Relaxed structures: Zr3Si

In Zr3Si, a fraction x of the Si atoms was replaced by Sn. Every composition used one cell of 8 atoms with 2 of these sites, and the atoms and the lattice relaxed.

Zr3Si (Pm-3n), relaxed in r2SCAN (our DFT code):
{"group": "Pm-3n", "cell": {"a": 5.436}, "sites": [["Si", "2a", 0, 0, 0], ["Zr", "6c", 0, 0.5, 0.25]]}

Zr3Si (Pm-3n), relaxed in PBEsol (our DFT code):
{"group": "Pm-3n", "cell": {"a": 5.374}, "sites": [["Si", "2a", 0, 0, 0], ["Zr", "6c", 0, 0.5, 0.25]]}

Zr3Si (Pm-3n), relaxed in LDA (VASP):
{"group": "Pm-3n", "cell": {"a": 5.336}, "sites": [["Si", "2a", 0, 0, 0], ["Zr", "6c", 0, 0.5, 0.25]]}

Zr3Si (Pm-3n), relaxed in r2SCAN+SOC (our DFT code):
{"group": "Pm-3n", "cell": {"a": 5.436}, "sites": [["Si", "2a", 0, 0, 0], ["Zr", "6c", 0, 0.5, 0.25]]}

Zr3Si (Pm-3n), relaxed in MS-B86bl (VASP):
{"group": "Pm-3n", "cell": {"a": 5.434}, "sites": [["Si", "2a", 0, 0, 0], ["Zr", "6c", 0, 0.5, 0.25]]}

Zr3Si (Pm-3n), relaxed in HSE06 (our DFT code):
{"group": "Pm-3n", "cell": {"a": 5.424}, "sites": [["Si", "2a", 0, 0, 0], ["Zr", "6c", 0, 0.5, 0.25]]}

Zr6SnSi (Pm-3), relaxed in PBEsol (our DFT code):
{"group": "Pm-3", "cell": {"a": 5.473}, "sites": [["Si", "1b", 0.5, 0.5, 0.5], ["Sn", "1a", 0, 0, 0], ["Zr", "6f", 0, 0.5, 0.2551]]}

Zr6SnSi (Pm-3), relaxed in LDA (VASP):
{"group": "Pm-3", "cell": {"a": 5.432}, "sites": [["Si", "1b", 0.5, 0.5, 0.5], ["Sn", "1a", 0, 0, 0], ["Zr", "6f", 0, 0.5, 0.2554]]}

Zr6SnSi (Pm-3), relaxed in r2SCAN+SOC (our DFT code):
{"group": "Pm-3", "cell": {"a": 5.539}, "sites": [["Si", "1b", 0.5, 0.5, 0.5], ["Sn", "1a", 0, 0, 0], ["Zr", "6f", 0, 0.5, 0.2546]]}

Zr6SnSi (Pm-3), relaxed in MS-B86bl (VASP):
{"group": "Pm-3", "cell": {"a": 5.532}, "sites": [["Si", "1b", 0.5, 0.5, 0.5], ["Sn", "1a", 0, 0, 0], ["Zr", "6f", 0, 0.5, 0.2543]]}

Zr6SnSi (Pm-3), relaxed in HSE06 (our DFT code):
{"group": "Pm-3", "cell": {"a": 5.527}, "sites": [["Si", "1b", 0.5, 0.5, 0.5], ["Sn", "1a", 0, 0, 0], ["Zr", "6f", 0, 0.5, 0.2543]]}

Zr3Sn (Pm-3n), relaxed in LDA (VASP):
{"group": "Pm-3n", "cell": {"a": 5.523}, "sites": [["Sn", "2a", 0, 0, 0], ["Zr", "6c", 0, 0.5, 0.25]]}

Zr3Sn (Pm-3n), relaxed in MS-B86bl (VASP):
{"group": "Pm-3n", "cell": {"a": 5.624}, "sites": [["Sn", "2a", 0, 0, 0], ["Zr", "6c", 0, 0.5, 0.25]]}
